Relaxed structures: CdHgTe2

In CdHgTe2, one Hg atom in 9 was replaced by Zn, Ga or Au. All runs used one cell of 36 atoms, in which the atoms and the lattice relaxed.

Zn substituting for Hg in CdHgTe2 (P3m1), 1 in 9, relaxed in r2SCAN (VASP):
{"group": "R3m", "cell": {"a": 13.856, "c": 22.746}, "sites": [["Cd", "9b", 0.1099, 0.2199, 0.443], ["Cd", "9b", 0.1102, 0.2204, 0.113], ["Cd", "9b", 0.1111, 0.2221, 0.7772], ["Hg", "3a", 0, 0, 0.6106], ["Hg", "3a", 0, 0, 0.9441], ["Hg", "18c", 0.0005, 0.3314, 0.278], ["Te", "3a", 0, 0, 0.0691], ["Te", "3a", 0, 0, 0.3963], ["Te", "3a", 0, 0, 0.7358], ["Te", "9b", 0.1051, 0.2101, 0.2384], ["Te", "9b", 0.1106, 0.5553, 0.2352], ["Te", "9b", 0.1109, 0.5554, 0.5687], ["Te", "18c", 0.0004, 0.3344, 0.7368], ["Zn", "3a", 0, 0, 0.2784]]}

Zn substituting for Hg in CdHgTe2 (P3m1), 1 in 9, relaxed in PBEsol (VASP):
{"group": "R3m", "cell": {"a": 13.732, "c": 22.541}, "sites": [["Cd", "9b", 0.1099, 0.2199, 0.11], ["Cd", "9b", 0.1103, 0.2205, 0.7797], ["Cd", "9b", 0.1111, 0.5555, 0.1107], ["Hg", "3a", 0, 0, 0.2774], ["Hg", "3a", 0, 0, 0.6106], ["Hg", "18c", 0.0006, 0.3316, 0.9445], ["Te", "3a", 0, 0, 0.0631], ["Te", "3a", 0, 0, 0.4024], ["Te", "3a", 0, 0, 0.7356], ["Te", "9b", 0.1052, 0.2104, 0.905], ["Te", "9b", 0.1107, 0.5553, 0.9019], ["Te", "9b", 0.1108, 0.5554, 0.2355], ["Te", "18c", 0.0003, 0.3344, 0.4033], ["Zn", "3a", 0, 0, 0.9451]]}

Ga substituting for Hg in CdHgTe2 (P3m1), 1 in 9, relaxed in r2SCAN (VASP):
{"group": "R3m", "cell": {"a": 13.953, "c": 22.681}, "sites": [["Cd", "9b", 0.1097, 0.2193, 0.113], ["Cd", "9b", 0.1105, 0.5553, 0.1086], ["Cd", "9b", 0.1111, 0.2221, 0.7775], ["Ga", "3a", 0, 0, 0.2763], ["Hg", "3a", 0, 0, 0.6113], ["Hg", "3a", 0, 0, 0.9421], ["Hg", "18c", 0.0017, 0.3334, 0.6109], ["Te", "3a", 0, 0, 0.069], ["Te", "3a", 0, 0, 0.3965], ["Te", "3a", 0, 0, 0.7365], ["Te", "9b", 0.1066, 0.2131, 0.2399], ["Te", "9b", 0.1103, 0.2206, 0.5679], ["Te", "9b", 0.1106, 0.5553, 0.5695], ["Te", "18c", 0.0004, 0.3319, 0.0706]]}

Au substituting for Hg in CdHgTe2 (P3m1), 1 in 9, relaxed in r2SCAN (VASP):
{"group": "R3m", "cell": {"a": 13.861, "c": 22.76}, "sites": [["Au", "3a", 0, 0, 0.9448], ["Cd", "9b", 0.1092, 0.2184, 0.1108], ["Cd", "9b", 0.1102, 0.5551, 0.4453], ["Cd", "9b", 0.1109, 0.5555, 0.1112], ["Hg", "3a", 0, 0, 0.2776], ["Hg", "3a", 0, 0, 0.6123], ["Hg", "18c", 0.0022, 0.3382, 0.6107], ["Te", "3a", 0, 0, 0.0655], ["Te", "3a", 0, 0, 0.4029], ["Te", "3a", 0, 0, 0.7368], ["Te", "9b", 0.1065, 0.213, 0.9035], ["Te", "9b", 0.1105, 0.5553, 0.2362], ["Te", "9b", 0.1106, 0.5553, 0.9026], ["Te", "18c", 0.0002, 0.333, 0.0695]]}

Au substituting for Hg in CdHgTe2 (P3m1), 1 in 9, relaxed in PBEsol (VASP):
{"group": "R3m", "cell": {"a": 13.72, "c": 22.596}, "sites": [["Au", "3a", 0, 0, 0.2775], ["Cd", "9b", 0.1091, 0.2182, 0.4443], ["Cd", "9b", 0.11, 0.555, 0.7787], ["Cd", "9b", 0.1109, 0.5554, 0.4447], ["Hg", "3a", 0, 0, 0.6112], ["Hg", "3a", 0, 0, 0.9457], ["Hg", "18c", 0.002, 0.3375, 0.9441], ["Te", "3a", 0, 0, 0.0703], ["Te", "3a", 0, 0, 0.398], ["Te", "3a", 0, 0, 0.7364], ["Te", "9b", 0.1064, 0.2129, 0.2367], ["Te", "9b", 0.1106, 0.5553, 0.5695], ["Te", "9b", 0.1108, 0.5554, 0.2358], ["Te", "18c", 0.0003, 0.3329, 0.4028]]}
